Relaxed structures from a DFT study of Pt on Al's site in LaAlO3 (R-3c)

They can include metastable forms and reference structures, such as a clean host or a free molecule. Learned potentials proposed many of the starting structures, and made any amorphous part.

A periodic cell (Al15La16O48Pt, charge +1), relaxed in r2SCAN:
80
Lattice="-5.3688 3.0997 8.7405 -5.3688 -3.0997 -8.7405 0 -6.1993 8.7405" pbc="T T T"
La -5.371 -3.095 -5.432
Al -2.685 -1.55 -4.369
O -5.241 -4.644 -3.284
O -6.769 -2.43 -3.281
O -4.086 -2.213 -3.271
Al -5.369 -3.099 -2.192
La -5.357 -6.12 -1.105
O -6.656 -3.982 -1.105
O -3.969 -3.773 -1.097
La -7.992 -1.601 -1.102
O -5.49 -1.553 -1.094
La -2.758 -1.574 -1.103
Al -2.685 -4.65 0.001
Al -5.37 0 0.001
Pt -0.001 0.001 0.001
O -5.072 -7.692 1.134
O -6.765 -5.576 1.058
O -4.086 -5.249 1.136
O -7.875 -3.126 1.124
La -5.37 -3.1 1.107
O -2.515 -3.062 1.051
O -9.497 -1.057 1.137
O -4.138 -0.91 1.127
O -6.816 -0.647 1.065
O -1.533 -0.532 1.15
Al -5.369 -6.159 2.212
Al -8.021 -1.57 2.212
Al -2.718 -1.568 2.211
O -6.647 -7.128 3.237
O -1.245 -2.19 3.242
O -8.225 0.011 3.249
O -3.965 -6.81 3.323
La -8.063 -4.65 3.285
La -2.676 -4.657 3.287
O -5.569 -4.643 3.287
O -9.287 -2.471 3.316
O -3.94 -2.504 3.275
O -6.608 -2.164 3.284
La -5.364 0.011 3.285
O -2.865 -0.031 3.328
Al -5.369 -3.1 4.371
Al -0.001 -3.1 4.371
Al -2.685 1.55 4.371
O -7.874 -6.169 5.415
O -1.453 -3.728 5.426
O -6.774 0.61 5.419
La -5.373 -6.211 5.455
O -2.515 -6.212 5.495
O -9.494 -4.009 5.5
O -4.132 -4.037 5.458
O -6.798 -3.696 5.466
O -5.171 -1.556 5.455
La -8.061 -1.545 5.456
La -2.677 -1.549 5.457
O -4.092 0.929 5.505
Al -8.021 -4.631 6.531
Al -2.718 -4.63 6.53
Al -5.37 -0.04 6.531
O -9.206 -5.668 7.593
O -6.601 -5.29 7.615
O -1.242 -5.142 7.606
La -5.369 -3.098 7.634
O -2.865 -3.075 7.62
O -6.654 -0.95 7.606
O -5.668 1.493 7.609
O -3.924 -5.553 7.677
O -8.224 -3.139 7.691
O -3.976 -0.623 7.685
Al -2.686 -1.55 8.741
La -7.981 -4.626 9.846
O -5.249 -4.646 9.835
La -2.747 -4.6 9.844
O -6.77 -2.427 9.839
O -4.083 -2.219 9.848
La -5.383 -0.081 9.845
Al -5.371 -3.101 10.936
O -6.654 -3.988 12.014
O -3.97 -3.77 12.023
O -5.499 -1.556 12.025
La -5.37 -3.103 14.175

A periodic cell (Al15La16O48Pt, charge +3, atomic moments summing to 1.8 μB), relaxed in r2SCAN:
80
Lattice="-5.3688 3.0997 8.7405 -5.3688 -3.0997 -8.7405 0 -6.1993 8.7405" pbc="T T T"
La -5.377 -3.094 -5.379
Al -2.686 -1.551 -4.368
O -5.261 -4.647 -3.282
O -6.76 -2.415 -3.282
O -4.077 -2.235 -3.271
Al -5.371 -3.101 -2.192
La -5.359 -6.078 -1.119
O -6.674 -3.952 -1.103
O -3.985 -3.8 -1.097
La -7.958 -1.621 -1.122
O -5.46 -1.554 -1.095
La -2.798 -1.598 -1.126
Al -2.686 -4.649 0.001
Al -5.369 0 -0.001
O -6.746 -5.57 1.048
O -2.529 -3.049 1.047
O -5.072 -7.728 1.132
O -4.077 -5.281 1.129
O -7.903 -3.122 1.125
La -5.374 -3.103 1.126
O -9.503 -1.039 1.096
O -4.105 -0.881 1.115
O -6.812 -0.671 1.06
O -1.465 -0.533 1.163
Al -5.373 -6.15 2.221
Al -8.007 -1.574 2.221
Al -2.729 -1.572 2.223
O -6.651 -7.121 3.227
O -1.26 -2.206 3.239
O -8.223 0.016 3.233
O -3.981 -6.828 3.325
La -2.697 -4.655 3.296
La -8.053 -4.642 3.286
O -5.559 -4.639 3.286
O -3.956 -2.49 3.271
O -9.306 -2.437 3.306
O -6.617 -2.177 3.292
La -5.366 -0.006 3.293
O -2.846 -0.029 3.321
Al -5.368 -3.1 4.372
Al 0 -3.1 4.369
Al -2.684 1.55 4.371
O -7.895 -6.169 5.421
La -5.379 -6.198 5.449
O -1.432 -3.76 5.435
La -8.046 -1.549 5.448
O -6.761 0.626 5.419
O -2.522 -6.216 5.512
O -9.479 -3.994 5.5
O -4.123 -4.027 5.451
O -6.783 -3.711 5.469
O -5.182 -1.561 5.458
La -2.69 -1.562 5.453
O -4.087 0.922 5.513
Al -8.011 -4.626 6.519
Al -2.729 -4.624 6.52
Al -5.365 -0.048 6.521
O -9.271 -5.664 7.58
O -6.633 -5.318 7.624
O -1.236 -5.158 7.65
La -5.363 -3.1 7.614
O -2.836 -3.078 7.62
O -6.66 -0.92 7.614
O -5.667 1.528 7.613
O -3.925 -5.529 7.679
O -8.206 -3.15 7.697
O -3.995 -0.632 7.695
Pt -10.736 -6.197 8.739
Al -2.687 -1.55 8.743
O -5.276 -4.647 9.835
O -6.752 -2.395 9.838
O -4.07 -2.25 9.846
La -7.933 -4.599 9.872
La -2.782 -4.578 9.864
La -5.375 -0.119 9.861
Al -5.372 -3.103 10.936
O -6.664 -3.966 12.017
O -3.981 -3.787 12.025
O -5.48 -1.554 12.021
La -5.368 -3.104 14.126

A periodic cell (Al15La16O48Pt, charge -1), relaxed in r2SCAN:
80
Lattice="-5.3688 3.0997 8.7405 -5.3688 -3.0997 -8.7405 0 -6.1993 8.7405" pbc="T T T"
La -5.396 -3.08 -5.423
O -6.677 -2.403 -3.359
O -5.23 -4.649 -3.271
O -4 -2.261 -3.207
Al -5.36 -3.102 -2.178
O -6.742 -3.942 -1.17
La -8.044 -1.58 -1.118
O -5.536 -1.543 -1.105
La -2.688 -1.539 -1.107
La -5.387 -6.213 -1.034
O -4.045 -3.78 -1.01
Al -8.058 -4.632 0.014
Al -2.681 -4.61 0.016
Pt -10.734 -0.084 0.114
O -4.9 -7.244 1.046
O -6.726 -5.477 1.026
O -2.376 -2.983 0.999
O -9.308 -1.169 0.963
O -4.02 -0.857 1.02
La -5.383 -3.065 1.077
O -7.831 -3.151 1.17
O -6.696 -0.696 1.161
O -3.966 -4.993 1.34
O -1.402 -0.553 1.43
Al -5.344 -6.054 2.246
Al -8.03 -1.574 2.217
Al -2.709 -1.572 2.219
O -8.365 0.054 3.13
O -6.711 -7.115 3.15
O -4.046 -2.481 3.154
La -5.356 -0.005 3.228
La -8.096 -4.65 3.285
O -5.662 -4.626 3.345
La -2.632 -4.647 3.312
O -9.393 -2.432 3.254
O -2.903 -0.048 3.343
O -1.376 -2.277 3.397
O -6.717 -2.164 3.408
O -4.038 -6.77 3.456
Al -8.059 1.521 4.338
Al -5.369 -3.105 4.38
Al 0 -3.12 4.401
Al -2.681 1.532 4.362
O -6.745 0.41 5.114
O -4.005 -4.036 5.349
O -7.839 -6.186 5.413
O -9.387 -3.98 5.42
O -2.447 -6.267 5.525
La -5.359 -6.212 5.484
La -8.103 -1.58 5.467
O -5.076 -1.628 5.476
La -2.644 -1.554 5.467
O -3.979 0.833 5.524
O -1.323 -3.82 5.565
O -6.706 -3.729 5.594
Al -5.398 -0.107 6.443
Al -2.702 -4.651 6.556
Al -8.035 -4.648 6.556
O -5.845 1.427 7.152
O -9.315 -5.642 7.502
O -6.739 -0.994 7.488
O -4.057 -5.503 7.561
O -2.899 -3.052 7.615
O -6.703 -5.321 7.717
O -8.298 -3.134 7.73
La -5.381 -3.106 7.671
O -1.446 -5.225 7.827
O -4.065 -0.619 7.772
Al -5.37 -6.195 8.736
La -8.055 -4.635 9.817
O -5.199 -4.646 9.834
O -6.701 -2.402 9.76
La -5.34 -0.036 9.842
La -2.691 -4.619 9.853
O -4.025 -2.244 9.907
Al -5.379 -3.105 10.931
O -6.732 -3.956 11.933
O -5.509 -1.549 12.012
O -4.034 -3.794 12.09
La -5.36 -3.155 14.229

A periodic cell (Al15La16O48Pt, charge -1, atomic moments summing to 1.9 μB), relaxed in r2SCAN:
80
Lattice="-5.3688 3.0997 8.7405 -5.3688 -3.0997 -8.7405 0 -6.1993 8.7405" pbc="T T T"
La -5.386 -3.089 -5.467
Al -2.688 -1.552 -4.374
O -6.686 -2.417 -3.366
O -5.213 -4.648 -3.271
O -4.002 -2.249 -3.194
Al -5.369 -3.105 -2.185
O -6.721 -3.962 -1.168
La -5.383 -6.228 -1.076
O -5.531 -1.552 -1.102
La -8.037 -1.542 -1.097
La -2.73 -1.54 -1.088
O -4.034 -3.78 -1.017
Al -8.052 -4.649 0.003
Al -2.683 -4.645 0.001
Al -5.369 0 0
Pt 0 -0.009 0.015
O -6.698 -5.595 0.952
O -2.439 -3.043 1.03
O -9.228 -1.158 0.977
O -4.035 -0.872 1.016
La -5.363 -3.104 1.073
O -4.949 -7.561 1.189
O -7.766 -3.205 1.195
O -6.668 -0.695 1.184
O -3.998 -5.178 1.256
O -1.475 -0.566 1.438
Al -5.362 -6.141 2.224
Al -8.003 -1.59 2.221
Al -2.737 -1.572 2.235
O -6.73 -7.15 3.133
O -4.061 -2.499 3.149
O -9.402 -2.421 3.223
O -8.296 0.042 3.202
La -8.098 -4.661 3.274
O -5.663 -4.641 3.287
La -2.65 -4.65 3.281
La -5.375 0.01 3.267
O -1.378 -2.262 3.384
O -6.716 -2.161 3.429
O -2.975 -0.055 3.401
O -4.04 -6.771 3.466
Al -5.37 -3.101 4.373
Al -0.001 -3.101 4.373
Al -2.687 1.548 4.371
O -7.769 -6.152 5.35
O -4.021 -4.037 5.317
O -6.707 0.56 5.262
O -9.364 -3.94 5.363
La -5.363 -6.211 5.472
O -2.453 -6.243 5.527
O -1.336 -3.781 5.524
La -8.09 -1.552 5.465
O -5.076 -1.563 5.462
La -2.643 -1.54 5.472
O -6.681 -3.706 5.592
O -4.007 0.944 5.604
Al -8.004 -4.629 6.51
Al -2.734 -4.613 6.524
Al -5.378 -0.057 6.515
O -9.271 -5.612 7.327
O -6.735 -1.004 7.493
O -5.788 1.394 7.507
O -4.073 -5.505 7.554
O -2.967 -3.001 7.557
O -6.703 -5.325 7.725
O -8.29 -3.143 7.709
La -5.375 -3.093 7.665
O -1.507 -5.075 7.754
O -4.044 -0.598 7.794
La -8.006 -4.654 9.826
La -2.702 -4.654 9.833
O -5.208 -4.645 9.84
O -6.703 -2.417 9.758
La -5.351 0.014 9.829
O -4.021 -2.236 9.912
Al -5.37 -3.097 10.931
O -6.738 -3.954 11.933
O -5.528 -1.551 12.013
O -4.052 -3.783 12.108
La -5.36 -3.115 14.225

A periodic cell (Al15La16O48Pt, charge -3), relaxed in r2SCAN:
80
Lattice="-5.3688 3.0997 8.7405 -5.3688 -3.0997 -8.7405 0 -6.1993 8.7405" pbc="T T T"
La -5.368 -3.063 -5.655
Al -5.355 -6.183 -4.354
Al -2.685 -1.55 -4.346
O -6.789 -2.441 -3.257
O -4.11 -2.238 -3.328
O -5.256 -4.692 -3.205
Al -5.341 -3.111 -2.199
O -3.923 -3.681 -1.086
La -7.948 -1.575 -1.106
O -5.428 -1.494 -1.147
La -2.743 -1.43 -1.052
La -5.346 -6.324 -1.023
O -6.613 -3.919 -1.042
O -6.802 -0.669 1.026
O -6.806 -5.561 1.054
O -4.098 -5.273 1.075
La -5.354 -3.11 1.057
O -2.516 -3.144 1.102
O -4.166 -0.934 1.12
O -7.89 -3.148 1.171
O -1.554 -0.641 1.171
O -5.236 -7.652 1.262
O -9.432 -0.975 1.37
Al -5.375 -6.145 2.213
Al -7.994 -1.56 2.244
Al -2.696 -1.563 2.197
O -5.54 -4.592 3.207
La -2.649 -4.639 3.227
O -3.938 -6.758 3.344
La -8.062 -4.662 3.259
O -3.894 -2.484 3.284
O -1.214 -2.164 3.277
O -6.551 -2.132 3.256
La -5.358 0.04 3.278
O -2.853 0.012 3.311
O -8.122 0.053 3.273
O -6.665 -7.014 3.355
O -9.213 -2.48 3.427
Al -5.354 -3.095 4.346
Al -2.703 1.558 4.392
O -1.468 -3.775 5.346
O -4.148 -4.077 5.406
O -6.812 -3.744 5.384
O -5.135 -1.59 5.431
O -6.768 0.61 5.425
O -4.128 0.852 5.422
O -7.945 -6.206 5.519
La -5.372 -6.228 5.457
O -2.567 -6.231 5.533
O -9.515 -4.057 5.465
La -8.085 -1.537 5.495
La -2.645 -1.516 5.453
Al -8.023 -4.595 6.533
Al -2.734 -4.585 6.512
Al -5.39 -0.104 6.529
O -2.907 -2.938 7.484
O -6.639 -1.207 7.484
O -6.574 -5.258 7.593
O -8.225 -3.022 7.559
O -3.99 -5.455 7.689
O -1.47 -5.009 7.703
La -5.359 -3.126 7.659
O -3.931 -0.569 7.66
O -9.13 -5.168 7.837
O -6.02 0.944 7.857
Pt -5.036 2.623 7.867
Al -5.38 -6.164 8.747
Al -8.027 -1.559 8.697
Al -2.696 -1.534 8.718
La -2.561 -4.713 9.796
O -6.811 -2.5 9.816
O -4.107 -2.222 9.78
La -8.142 -4.679 9.862
O -5.245 -4.678 9.883
La -5.316 0.099 9.858
Al -5.367 -3.094 10.868
O -5.483 -1.501 11.93
O -6.646 -3.941 12.034
O -3.96 -3.722 12.017
La -5.402 -3.08 14.025

A periodic cell (Al15La16O48Pt, charge -2, atomic moments summing to 0.9 μB), relaxed in r2SCAN:
80
Lattice="-5.3688 3.0997 8.7405 -5.3688 -3.0997 -8.7405 0 -6.1993 8.7405" pbc="T T T"
La -5.382 -3.102 -5.641
Al -2.701 -1.559 -4.351
O -4.121 -2.274 -3.354
O -6.8 -2.466 -3.27
O -5.273 -4.72 -3.19
Al -5.348 -3.112 -2.214
O -5.445 -1.479 -1.18
La -5.35 -6.23 -1.064
O -3.943 -3.681 -1.081
La -7.937 -1.612 -1.106
O -6.618 -3.902 -1.033
La -2.742 -1.484 -1.04
O -6.793 -5.603 1.041
O -4.086 -5.369 1.008
O -6.789 -0.714 1.018
O -2.565 -3.164 1.128
La -5.354 -3.124 1.065
O -4.17 -0.954 1.11
O -7.864 -3.204 1.206
O -9.412 -1.065 1.166
O -1.57 -0.674 1.16
O -5.283 -7.73 1.358
Al -5.374 -6.162 2.216
Al -8.01 -1.578 2.197
Al -2.717 -1.561 2.209
O -5.495 -4.557 3.142
La -2.669 -4.637 3.238
O -8.182 0.068 3.19
La -8.066 -4.656 3.253
O -3.917 -2.434 3.32
O -1.247 -2.178 3.279
O -6.592 -2.121 3.292
La -5.36 0.021 3.27
O -2.858 0.038 3.302
O -6.678 -6.951 3.415
O -3.939 -6.736 3.361
O -9.271 -2.415 3.373
Al -5.357 -3.103 4.347
Al -10.733 -3.093 4.364
Al -2.712 1.562 4.412
O -6.789 -3.836 5.328
O -1.468 -3.808 5.326
O -9.493 -4.059 5.42
O -4.132 -4.09 5.405
La -2.657 -1.541 5.449
O -6.789 0.562 5.393
La -5.382 -6.223 5.464
O -5.178 -1.625 5.497
La -8.072 -1.537 5.457
O -4.158 0.869 5.461
O -2.561 -6.273 5.558
O -7.991 -6.241 5.61
Al -8.013 -4.575 6.53
Al -2.718 -4.621 6.507
Al -5.394 -0.089 6.54
O -8.095 -2.918 7.426
O -2.849 -2.98 7.497
O -6.591 -5.241 7.63
O -1.384 -5.084 7.644
O -6.59 -1.053 7.627
O -3.959 -5.461 7.716
La -5.364 -3.108 7.653
O -3.915 -0.576 7.669
O -5.909 1.127 7.792
O -9.158 -4.9 7.906
Al -8.029 -1.561 8.692
Al -2.687 -1.555 8.73
Al -5.379 -6.169 8.751
La -2.556 -4.725 9.799
O -6.805 -2.507 9.82
O -4.11 -2.255 9.763
La -5.385 0.032 9.815
La -8.094 -4.655 9.903
O -5.252 -4.701 9.913
Al -5.359 -3.104 10.881
O -5.482 -1.514 11.929
O -3.963 -3.714 12.042
O -6.642 -3.939 12.061
La -5.389 -3.082 14.039
Pt -5.003 -3.347 16.752

A periodic cell (Al15La16O48Pt, atomic moments summing to 1 μB), relaxed in r2SCAN:
80
Lattice="-5.3688 3.0997 8.7405 -5.3688 -3.0997 -8.7405 0 -6.1993 8.7405" pbc="T T T"
La -5.378 -3.068 -5.435
Al -2.686 -1.552 -4.371
O -6.69 -2.411 -3.359
O -5.217 -4.65 -3.273
O -4.004 -2.254 -3.196
Al -5.367 -3.105 -2.186
O -6.732 -3.956 -1.174
La -5.384 -6.177 -1.072
La -8.022 -1.581 -1.116
O -5.531 -1.552 -1.099
La -2.736 -1.568 -1.101
O -4.045 -3.791 -1.012
Al -2.685 -4.647 0.002
Pt 0 -0.001 0.004
O -9.312 -1.059 0.947
O -6.694 -5.538 0.986
O -2.429 -3.037 1.024
O -4.017 -0.863 1.013
O -7.831 -3.144 1.145
La -5.371 -3.094 1.083
O -4.967 -7.543 1.213
O -6.686 -0.695 1.176
O -3.991 -5.172 1.264
O -1.384 -0.57 1.341
Al -5.355 -6.119 2.242
Al -8.029 -1.565 2.206
Al -2.711 -1.564 2.206
O -6.73 -7.096 3.171
O -4.05 -2.47 3.152
O -9.408 -2.41 3.207
O -8.307 0.047 3.194
La -8.088 -4.646 3.285
O -5.643 -4.622 3.297
La -2.654 -4.64 3.289
La -5.369 -0.003 3.263
O -2.907 -0.03 3.331
O -6.726 -2.176 3.405
O -1.371 -2.246 3.368
O -4.034 -6.761 3.482
Al -5.369 -3.101 4.372
Al -0.001 -3.101 4.372
Al -2.685 1.548 4.371
O -4.012 -4.026 5.337
O -6.706 0.553 5.253
O -7.832 -6.173 5.412
O -9.371 -3.955 5.377
La -5.371 -6.197 5.479
O -2.436 -6.249 5.545
O -1.328 -3.792 5.539
La -8.086 -1.562 5.457
O -5.097 -1.582 5.45
La -2.652 -1.558 5.462
O -6.69 -3.729 5.589
O -4.005 0.889 5.566
Al -8.029 -4.636 6.535
Al -2.709 -4.634 6.536
Al -5.384 -0.082 6.501
O -9.352 -5.627 7.406
O -6.746 -1.019 7.484
O -5.771 1.366 7.498
O -4.052 -5.505 7.564
O -2.908 -3.056 7.601
O -6.723 -5.335 7.727
O -8.306 -3.16 7.719
La -5.367 -3.107 7.656
O -1.43 -5.147 7.796
O -4.048 -0.655 7.762
Al -5.37 -6.199 8.74
Al -2.686 -1.549 8.742
La -8.001 -4.632 9.844
O -5.208 -4.647 9.841
O -6.694 -2.409 9.755
La -5.353 -0.022 9.82
La -2.718 -4.619 9.86
O -4.01 -2.243 9.917
Al -5.372 -3.096 10.93
O -6.736 -3.947 11.939
O -5.523 -1.548 12.013
O -4.048 -3.79 12.101
La -5.364 -3.137 14.18

A periodic cell (Al15La16O48Pt, charge +2, atomic moments summing to 0.9 μB), relaxed in r2SCAN:
80
Lattice="-5.3688 3.0997 8.7405 -5.3688 -3.0997 -8.7405 0 -6.1993 8.7405" pbc="T T T"
La -5.372 -3.088 -5.406
Al -5.37 -6.196 -4.366
O -5.255 -4.639 -3.281
O -6.762 -2.411 -3.274
O -4.078 -2.22 -3.264
Al -5.369 -3.096 -2.188
La -5.352 -6.09 -1.112
O -6.668 -3.964 -1.105
O -3.98 -3.788 -1.093
La -7.971 -1.609 -1.108
O -5.472 -1.552 -1.087
La -2.78 -1.584 -1.111
Pt -5.369 -9.295 0.006
Al -8.054 -4.646 0.004
Al -2.686 -4.646 0.004
O -2.524 -3.05 1.049
O -5.064 -7.723 1.149
O -6.751 -5.567 1.057
O -4.08 -5.264 1.141
O -7.893 -3.115 1.123
La -5.369 -3.096 1.118
O -9.518 -1.035 1.129
O -4.119 -0.887 1.13
O -6.816 -0.654 1.066
O -1.493 -0.511 1.174
Al -5.37 -6.155 2.219
Al -8.014 -1.568 2.22
Al -2.72 -1.568 2.219
O -6.654 -7.117 3.237
O -1.25 -2.197 3.241
O -8.221 0.015 3.243
O -3.976 -6.815 3.332
La -2.683 -4.652 3.296
La -8.06 -4.643 3.292
O -5.562 -4.641 3.29
O -9.294 -2.454 3.315
O -3.947 -2.496 3.274
O -6.611 -2.17 3.287
La -5.362 0.005 3.292
O -2.851 -0.033 3.336
Al -8.054 -7.746 4.375
Al -2.686 -7.746 4.375
Al -5.369 -3.098 4.373
O -7.888 -6.16 5.414
O -1.445 -3.74 5.435
O -6.764 0.623 5.417
La -5.38 -6.198 5.458
O -2.519 -6.208 5.505
O -9.488 -3.996 5.508
O -4.127 -4.027 5.459
O -6.792 -3.699 5.471
O -5.177 -1.555 5.455
La -2.683 -1.554 5.457
La -8.053 -1.543 5.452
O -4.086 0.925 5.514
Al -8.018 -4.625 6.529
Al -2.726 -4.625 6.53
Al -5.37 -0.042 6.528
O -9.246 -5.682 7.575
O -6.621 -5.305 7.621
O -1.222 -5.158 7.62
La -5.37 -3.096 7.626
O -2.846 -3.079 7.628
O -6.659 -0.93 7.61
O -5.673 1.53 7.599
O -3.924 -5.538 7.685
O -8.214 -3.144 7.702
O -3.989 -0.624 7.693
Al -5.37 -6.196 8.745
O -5.268 -4.64 9.837
O -6.759 -2.405 9.842
La -7.96 -4.609 9.862
La -2.767 -4.586 9.86
O -4.074 -2.229 9.853
La -5.386 -0.101 9.859
Al -5.371 -3.097 10.939
O -6.663 -3.972 12.014
O -3.979 -3.783 12.024
O -5.485 -1.553 12.029
La -5.367 -3.104 14.154

A periodic cell (Al15La16O48Pt, charge +3, net moment 2 μB), relaxed in HSE06:
80
Lattice="-5.3688 3.0997 8.7405 -5.3688 -3.0997 -8.7405 0 -6.1993 8.7405" pbc="T T T"
La -5.367 -3.096 -5.368
Al -2.686 -1.55 -4.369
O -5.231 -4.643 -3.285
O -6.769 -2.434 -3.284
O -4.087 -2.209 -3.265
Al -5.371 -3.101 -2.191
La -5.354 -6.066 -1.123
O -6.671 -3.969 -1.113
O -3.981 -3.789 -1.094
La -7.952 -1.631 -1.118
O -5.48 -1.559 -1.09
La -2.814 -1.598 -1.129
Al -2.685 -4.649 0.001
Al -5.369 0 0
Pt 0 -0.001 0.001
O -6.752 -5.586 1.047
O -2.501 -3.038 1.039
O -5.054 -7.76 1.108
O -4.085 -5.263 1.137
O -7.875 -3.115 1.119
La -5.372 -3.099 1.126
O -9.524 -1.045 1.065
O -4.106 -0.897 1.113
O -6.818 -0.648 1.07
O -1.434 -0.505 1.141
Al -5.373 -6.148 2.22
Al -8.007 -1.572 2.221
Al -2.734 -1.579 2.227
O -6.641 -7.147 3.214
O -1.252 -2.181 3.242
O -8.241 0.009 3.241
O -3.971 -6.814 3.32
La -2.693 -4.656 3.296
La -8.056 -4.637 3.291
O -5.584 -4.646 3.292
O -9.303 -2.462 3.289
O -3.95 -2.515 3.264
O -6.611 -2.161 3.294
La -5.359 -0.006 3.292
O -2.867 -0.032 3.317
Al -5.369 -3.1 4.371
Al 0 -3.1 4.37
Al -2.685 1.55 4.371
O -7.873 -6.167 5.425
O -4.128 -4.041 5.449
La -8.047 -1.544 5.446
O -6.769 0.613 5.423
La -5.381 -6.197 5.45
O -2.499 -6.209 5.502
O -9.487 -4.02 5.5
O -6.788 -3.685 5.479
O -1.435 -3.738 5.453
O -5.156 -1.554 5.452
La -2.685 -1.562 5.451
O -4.098 0.948 5.527
Al -8.006 -4.621 6.516
Al -2.731 -4.627 6.521
Al -5.366 -0.051 6.521
O -9.305 -5.695 7.601
O -6.633 -5.303 7.628
La -5.367 -3.101 7.618
O -2.864 -3.085 7.624
O -6.654 -0.937 7.604
O -5.686 1.56 7.634
O -3.92 -5.552 7.671
O -1.214 -5.154 7.679
O -8.236 -3.16 7.702
O -3.988 -0.614 7.696
Al -2.686 -1.55 8.742
O -5.259 -4.642 9.831
O -6.757 -2.41 9.836
La -7.924 -4.601 9.872
La -2.788 -4.57 9.861
O -4.069 -2.232 9.857
La -5.383 -0.132 9.865
Al -5.369 -3.101 10.933
O -6.653 -3.991 12.009
O -3.971 -3.766 12.027
O -5.508 -1.558 12.026
La -5.373 -3.104 14.111

A periodic cell (Al15La16O48Pt, charge +2, net moment 1 μB), relaxed in HSE06:
80
Lattice="-5.3688 3.0997 8.7405 -5.3688 -3.0997 -8.7405 0 -6.1993 8.7405" pbc="T T T"
La -5.372 -3.079 -5.398
Al -5.37 -6.196 -4.366
O -5.223 -4.639 -3.282
O -6.773 -2.435 -3.276
O -4.09 -2.194 -3.26
Al -5.367 -3.097 -2.188
La -5.348 -6.081 -1.104
O -6.66 -3.983 -1.109
O -3.972 -3.774 -1.093
La -7.969 -1.62 -1.116
O -5.494 -1.556 -1.083
La -2.782 -1.586 -1.116
Pt -5.37 -9.296 0.004
Al -8.054 -4.646 0.004
Al -2.685 -4.646 0.005
O -2.496 -3.044 1.043
O -5.043 -7.726 1.134
O -6.763 -5.582 1.058
O -4.091 -5.236 1.145
O -7.872 -3.104 1.113
La -5.369 -3.098 1.126
O -9.536 -1.031 1.095
O -4.122 -0.906 1.123
O -6.827 -0.632 1.072
O -1.47 -0.483 1.162
Al -5.37 -6.156 2.217
Al -8.015 -1.566 2.22
Al -2.719 -1.568 2.216
O -6.645 -7.135 3.237
O -1.242 -2.172 3.241
O -8.251 0.011 3.247
O -3.963 -6.796 3.331
La -2.687 -4.654 3.295
La -8.056 -4.64 3.294
O -5.588 -4.643 3.296
O -9.293 -2.473 3.297
O -3.938 -2.516 3.269
O -6.605 -2.151 3.289
La -5.359 0.005 3.295
O -2.872 -0.031 3.327
Al -8.054 -7.746 4.375
Al -2.686 -7.746 4.375
Al -5.37 -3.097 4.374
O -7.868 -6.162 5.422
O -6.776 0.603 5.418
La -5.381 -6.198 5.454
O -2.489 -6.204 5.501
O -9.498 -4.022 5.508
O -4.134 -4.043 5.46
O -6.801 -3.677 5.48
O -1.447 -3.721 5.452
O -5.151 -1.551 5.453
La -2.682 -1.552 5.455
La -8.053 -1.539 5.453
O -4.095 0.942 5.512
Al -8.02 -4.625 6.533
Al -2.725 -4.628 6.53
Al -5.369 -0.038 6.531
O -9.269 -5.711 7.587
O -6.618 -5.289 7.626
La -5.371 -3.096 7.625
O -2.868 -3.089 7.636
O -6.649 -0.957 7.604
O -5.696 1.532 7.615
O -3.913 -5.562 7.677
O -1.203 -5.162 7.654
O -8.244 -3.149 7.706
O -3.977 -0.611 7.69
Al -5.37 -6.196 8.745
O -5.245 -4.637 9.833
O -6.767 -2.418 9.843
La -7.957 -4.606 9.865
La -2.771 -4.574 9.865
O -4.079 -2.211 9.859
La -5.391 -0.113 9.852
Al -5.372 -3.096 10.938
O -6.65 -3.999 12.01
O -3.967 -3.758 12.026
O -5.516 -1.554 12.032
La -5.368 -3.115 14.149

A periodic cell (Al15La16O48Pt, charge +1), relaxed in HSE06:
80
Lattice="-5.3688 3.0997 8.7405 -5.3688 -3.0997 -8.7405 0 -6.1993 8.7405" pbc="T T T"
La -5.37 -3.097 -5.435
Al -2.685 -1.55 -4.37
O -5.212 -4.641 -3.287
O -6.781 -2.45 -3.28
O -4.097 -2.186 -3.267
Al -5.369 -3.099 -2.192
La -5.355 -6.12 -1.106
O -6.648 -4.002 -1.109
O -3.961 -3.759 -1.097
La -7.992 -1.605 -1.1
O -5.512 -1.557 -1.09
La -2.764 -1.575 -1.101
Al -2.685 -4.65 0.001
Al -5.37 -0.001 0.001
Pt -0.001 -0.001 0.001
O -2.49 -3.059 1.048
O -5.051 -7.703 1.116
O -6.773 -5.593 1.057
O -4.098 -5.229 1.137
O -7.851 -3.119 1.117
La -5.369 -3.098 1.114
O -9.518 -1.063 1.127
O -4.144 -0.926 1.126
O -6.826 -0.623 1.069
O -1.527 -0.506 1.145
Al -5.369 -6.166 2.208
Al -8.026 -1.567 2.209
Al -2.712 -1.566 2.207
O -6.636 -7.153 3.234
O -1.235 -2.172 3.243
O -3.955 -6.795 3.319
La -8.064 -4.651 3.289
La -2.679 -4.658 3.29
O -5.594 -4.648 3.29
O -9.279 -2.494 3.309
O -3.929 -2.527 3.27
O -6.599 -2.145 3.283
O -8.251 0.007 3.254
La -5.365 0.008 3.285
O -2.888 -0.034 3.329
Al -5.37 -3.1 4.371
Al -0.001 -3.1 4.371
Al -2.685 1.55 4.371
O -7.851 -6.167 5.415
O -1.461 -3.706 5.433
O -6.784 0.596 5.423
La -5.375 -6.208 5.455
O -2.488 -6.208 5.49
O -4.14 -4.055 5.46
O -9.504 -4.028 5.499
O -6.809 -3.673 5.472
O -5.146 -1.551 5.451
La -2.676 -1.55 5.455
La -8.061 -1.543 5.454
O -4.103 0.953 5.508
Al -8.027 -4.634 6.535
Al -2.713 -4.633 6.534
Al -5.37 -0.034 6.534
O -9.213 -5.694 7.598
O -6.595 -5.273 7.617
O -1.222 -5.137 7.615
La -5.37 -3.099 7.627
O -2.888 -3.081 7.627
O -6.641 -0.97 7.605
O -5.689 1.503 7.625
O -3.914 -5.577 7.673
O -8.249 -3.141 7.696
O -3.966 -0.606 7.685
Al -2.685 -1.55 8.741
La -7.977 -4.625 9.846
O -5.228 -4.642 9.831
La -2.747 -4.595 9.844
O -6.778 -2.441 9.839
La -5.383 -0.08 9.846
O -4.091 -2.198 9.852
Al -5.37 -3.1 10.935
O -6.641 -4.014 12.01
O -3.958 -3.751 12.022
O -5.528 -1.559 12.029
La -5.368 -3.101 14.176
